Relaxed structures from a DFT study of Er on In's site in In2O3 (Ia-3)

They can include metastable forms and reference structures, such as a clean host or a free molecule. Learned potentials proposed many of the starting structures, and made any amorphous part.

A periodic cell (ErIn31O48, charge +2), relaxed in DD-RSH-CAM:
80
Lattice="0 0 -10.1568 0 10.1568 0 10.1568 0 0" pbc="T T T"
O 3.729 1.38 -9.251
O 6.498 3.739 -9.187
O 8.783 8.811 -9.171
O 1.394 6.61 -9.134
O 9.104 1.466 -8.859
O 4.037 8.647 -8.888
O 0.968 3.737 -8.827
O 3.722 4.125 -8.755
O 6.062 6.495 -8.809
O 6.384 0.96 -8.728
O 8.8 6.034 -8.743
O 1.004 9.67 -8.157
In 5.09 2.587 -7.974
In 10.046 7.546 -7.873
Er 3.092 0 -7.618
In 7.934 0 -7.618
In 2.202 5.078 -7.618
In 7.26 5.078 -7.618
In 10.047 2.611 -7.364
In 5.091 7.568 -7.262
O 1.004 0.483 -7.081
O 8.801 4.122 -6.494
O 3.723 6.032 -6.482
O 6.384 9.196 -6.508
O 6.062 3.66 -6.428
O 0.968 6.419 -6.41
O 9.104 8.69 -6.378
O 4.037 1.509 -6.348
O 8.784 1.346 -6.065
O 1.394 3.546 -6.102
O 6.498 6.418 -6.049
O 3.73 8.776 -5.985
In 7.631 2.879 -5.079
In 0.007 5.047 -5.062
In 5.114 5.086 -5.071
In 7.598 7.925 -5.05
In 2.621 2.295 -4.953
In 2.563 7.247 -5.048
In 10.072 10.095 -5.041
In 5.11 10.155 -5.018
O 6.522 1.343 -4.108
O 3.711 3.786 -4.067
O 8.758 6.407 -4.089
O 1.408 8.796 -4.072
O 1.01 1.381 -3.864
O 9.217 3.642 -3.744
O 6.461 4.1 -3.667
O 1.369 6.036 -3.663
O 4.14 6.499 -3.735
O 6.09 8.739 -3.725
O 3.765 1.002 -3.615
O 8.823 9.153 -3.615
In 5.138 2.561 -2.861
In 0.017 7.6 -2.864
In 2.216 0 -2.54
In 7.291 -0.001 -2.539
In 2.915 5.078 -2.54
In 7.986 5.078 -2.54
In 0.018 2.557 -2.216
In 5.139 7.596 -2.219
O 8.823 1.003 -1.466
O 3.765 9.155 -1.465
O 6.09 1.417 -1.354
O 1.37 4.12 -1.417
O 6.461 6.055 -1.412
O 4.139 3.658 -1.345
O 9.218 6.514 -1.336
O 1.01 8.774 -1.216
O 1.408 1.359 -1.007
O 8.758 3.75 -0.991
O 3.711 6.371 -1.014
O 6.521 8.814 -0.972
In 5.11 0.002 -0.061
In 2.621 7.862 -0.126
In 10.072 0.06 -0.038
In 7.597 2.231 -0.029
In 2.563 2.909 -0.032
In 0.007 5.109 -0.018
In 5.113 5.07 -0.009
In 7.631 7.278 -0.001

A periodic cell (ErIn31O48), relaxed in DD-RSH-CAM:
80
Lattice="0 0 -10.1568 0 10.1568 0 10.1568 0 0" pbc="T T T"
O 3.703 1.368 -9.221
O 6.501 3.73 -9.188
O 1.414 6.411 -9.191
O 8.71 8.804 -9.189
O 4.129 8.671 -8.862
O 9.178 1.413 -8.812
O 0.974 3.655 -8.809
O 6.063 6.478 -8.814
O 1.286 9.147 -8.787
O 6.418 0.968 -8.742
O 3.733 4.109 -8.744
O 8.811 6.041 -8.75
In 5.093 2.557 -7.961
In 10.136 7.605 -7.972
Er 2.875 0 -7.62
In 7.957 -0.001 -7.62
In 2.194 5.077 -7.62
In 7.278 5.078 -7.62
In 10.136 2.55 -7.268
In 5.093 7.598 -7.279
O 1.287 1.008 -6.452
O 8.811 4.114 -6.49
O 3.734 6.047 -6.497
O 6.418 9.187 -6.497
O 4.13 1.484 -6.378
O 6.063 3.677 -6.426
O 0.975 6.501 -6.431
O 9.178 8.743 -6.428
O 8.71 1.352 -6.051
O 6.501 6.425 -6.051
O 1.414 3.744 -6.048
O 3.702 8.788 -6.02
In 5.091 0.014 -5.064
In 10.13 0.013 -5.065
In 2.529 2.218 -5.056
In 7.615 2.894 -5.074
In 0.001 5.085 -5.079
In 5.081 5.08 -5.079
In 2.546 7.267 -5.073
In 7.615 7.965 -5.082
O 6.5 1.354 -4.095
O 3.665 3.742 -4.097
O 8.74 6.427 -4.11
O 1.412 8.813 -4.118
O 3.728 0.979 -3.656
O 0.967 1.419 -3.717
O 9.187 3.666 -3.73
O 6.426 4.109 -3.661
O 1.348 6.052 -3.663
O 4.11 6.492 -3.735
O 6.055 8.742 -3.733
O 8.805 9.183 -3.661
In 5.08 2.542 -2.882
In 10.155 7.616 -2.895
In 2.19 -0.001 -2.542
In 2.886 5.078 -2.542
In 7.966 5.078 -2.542
In 7.271 10.156 -2.541
In 10.155 2.54 -2.187
In 5.08 7.614 -2.202
O 8.805 0.973 -1.422
O 6.055 1.413 -1.351
O 1.349 4.104 -1.42
O 6.426 6.046 -1.421
O 9.187 6.489 -1.353
O 0.967 8.736 -1.366
O 3.728 9.177 -1.428
O 4.11 3.663 -1.349
O 1.413 1.342 -0.965
O 8.739 3.728 -0.973
O 3.666 6.414 -0.987
O 6.498 8.8 -0.987
In 7.615 2.19 -0.001
In 2.545 2.889 -0.01
In 0.001 5.07 -0.004
In 5.082 5.075 -0.004
In 7.615 7.262 -0.009
In 2.528 7.938 -0.028
In 5.091 10.141 -0.019
In 10.13 10.142 -0.018

A periodic cell (ErIn31O48, charge +1, net moment 1 μB), relaxed in DD-RSH-CAM:
80
Lattice="0 0 -10.1568 0 10.1568 0 10.1568 0 0" pbc="T T T"
In 7.62 2.202 -10.148
O 3.702 1.362 -9.209
O 6.494 3.826 -9.157
O 1.36 6.406 -9.194
O 8.725 8.815 -9.199
O 5.926 6.686 -8.932
O 9.181 1.415 -8.803
O 0.965 3.656 -8.802
O 3.732 4.118 -8.757
O 8.688 6.067 -8.764
O 4.164 8.635 -8.843
O 1.311 9.137 -8.789
O 6.424 1.012 -8.738
In 10.124 7.614 -7.969
In 5.078 2.566 -7.949
Er 2.878 0 -7.617
In 7.955 0.015 -7.616
In 2.185 5.08 -7.62
In 7.353 4.992 -7.546
In 0.004 2.527 -7.258
In 5.046 7.658 -7.162
O 1.301 0.995 -6.454
O 8.854 4.08 -6.46
O 3.731 6.051 -6.486
O 6.417 9.206 -6.476
O 4.124 1.483 -6.376
O 6.081 3.659 -6.408
O 0.964 6.496 -6.438
O 9.172 8.75 -6.439
O 6.508 6.418 -6.154
O 8.718 1.346 -6.041
O 1.431 3.741 -6.046
O 3.676 8.811 -5.987
In 10.136 0.012 -5.061
In 0.021 5.074 -5.065
In 5.074 5.063 -5.08
In 2.527 7.261 -5.063
In 7.626 7.97 -5.09
In 5.09 0.031 -5.044
In 2.529 2.211 -5.046
In 7.633 2.867 -5.04
O 6.5 1.351 -4.077
O 3.666 3.737 -4.096
O 8.732 6.424 -4.126
O 1.408 8.81 -4.119
O 0.972 1.414 -3.711
O 9.189 3.665 -3.716
O 6.425 4.112 -3.664
O 1.348 6.05 -3.664
O 4.114 6.485 -3.741
O 6.057 8.733 -3.741
O 8.804 9.183 -3.666
O 3.73 0.975 -3.643
In 5.079 2.534 -2.882
In 0.002 7.622 -2.912
In 2.871 5.066 -2.552
In 7.965 5.072 -2.55
In 7.28 0.008 -2.542
In 2.19 10.151 -2.534
In 0 2.531 -2.182
In 5.071 7.619 -2.212
O 8.809 0.975 -1.413
O 4.089 3.637 -1.363
O 1.342 4.095 -1.415
O 6.432 6.055 -1.409
O 9.204 6.478 -1.373
O 0.964 8.732 -1.371
O 3.728 9.168 -1.407
O 6.062 1.431 -1.335
O 1.415 1.336 -0.955
O 8.728 3.731 -0.961
O 3.657 6.401 -0.991
O 6.496 8.821 -1.001
In 5.054 5.023 -0.08
In 7.686 7.322 -0.112
In 5.091 0 -0.017
In 2.53 2.88 -0.004
In 10.144 5.054 -0.004
In 2.515 7.925 -0.03
In 10.144 10.15 -0.015
